Tetragonal YBiNb2O8 from first principles

This crystal was built from BiVO4 (C2/c) by replacing V by Nb, then replacing 50% of the Bi by Y in an ordered pattern.

The geometry is from HSE06 (VASP, 520 eV cutoff) under symmetry constraints. Values from r2SCAN (VASP) and the machine-learned potential SevenNet-0 follow a separate relaxation.

Computing times, on virtual CPUs of a shared Intel Xeon server
Method | k-points | One run
HSE06 (VASP) | 3×3×3 | 10 min on 16 CPUs
r2SCAN (VASP) | 7×7×7 | 4.3 min on 4 CPUs
rSCAN (VASP) | 7×7×7 | 7.4 min on 2 CPUs
SCAN+rVV10 (VASP) | 7×7×7 | 7.7 min on 2 CPUs
HSE06+BSE (VASP) | 6×6×6 | 43 min on 16 CPUs
SevenNet-0 | n/a | under 1 s on 1 CPU
One run is the wall time to compute the 12-atom cell from scratch, at fixed geometry with those k-points, plus any analysis of its bands, orbitals and charges, which differs between methods. Semilocal runs correct the energies, forces and stresses of HSE06 (VASP) for a coarse k-mesh, and a single run's time leaves them out. The time of a method with +BSE in its name includes its semilocal bands and screening, but not the run whose gap it borrows.

Spin-orbit coupling is left out of the properties listed below, though the crystal holds Bi. The HSE06 k-mesh is coarse, which can put its gap about 0.05 eV off.

data_YBiNb2O8
_symmetry_space_group_name_H-M 'I-4'
_symmetry_Int_Tables_number 82
_cell_length_a 5.249
_cell_length_b 5.249
_cell_length_c 11.169
_cell_angle_alpha 90
_cell_angle_beta 90
_cell_angle_gamma 90
loop_
_atom_site_label
_atom_site_fract_x
_atom_site_fract_y
_atom_site_fract_z
O1 0.1657 0.2515 0.1602
O2 0.2466 0.1767 0.4141
Nb1 0 0 0.5
Nb2 0 0.5 0.25
Y1 0 0 0
Bi1 0.5 0 0.25

Y has 8 O at 2.36 to 2.39 Å; Nb has 4 O at 1.86 Å; Bi has 8 O at 2.41 to 2.45 Å.

At 0 K, SevenNet-0 finds it unstable against strain. Its HSE06 energy of mixing from BiNbO4 and YNbO4 in the I41/a structure is +4 meV/atom.

Property | HSE06 | r2SCAN | SevenNet-0
Band gap (eV) | 4.31 | 3.37 | n/a
Formation energy (eV/atom) | −2.769 | −2.923 | −2.608
Volume per atom (Å³) | 12.82 | 12.89 | 13.32
Harmonic-mean electron mass (m_e) | n/a | 1.677 | n/a
Harmonic-mean hole mass (m_e) | n/a | 1.59 | n/a

In HSE06 the gap is indirect. Excitons were added by the Bethe-Salpeter equation (HSE06+BSE, in VASP), on PBEsol bands moved rigidly to the gap of HSE06. In tests, such excitons' binding energies lay up to 35% above those of published calculations. The ions are held still. In a polar crystal their screening weakens the real binding, at times severalfold if it is well under 1 eV. The equation's k-mesh and limited bands can put its refractive index 5% off, or 10% near the absorption edge. HSE06's gap is often 1 to 3 eV too narrow in a wide-gap crystal, and about 1 eV in a thin film, which puts the excitons too low by as much, and an index up to 15% too high. In HSE06+BSE, the lowest direct exciton's binding energy is 0.41 eV, the lowest bright exciton's energy is 4.07 eV and the mean refractive index at 589 nm is 2.44. The binding energy counts from the smallest direct gap, and that exciton is bright.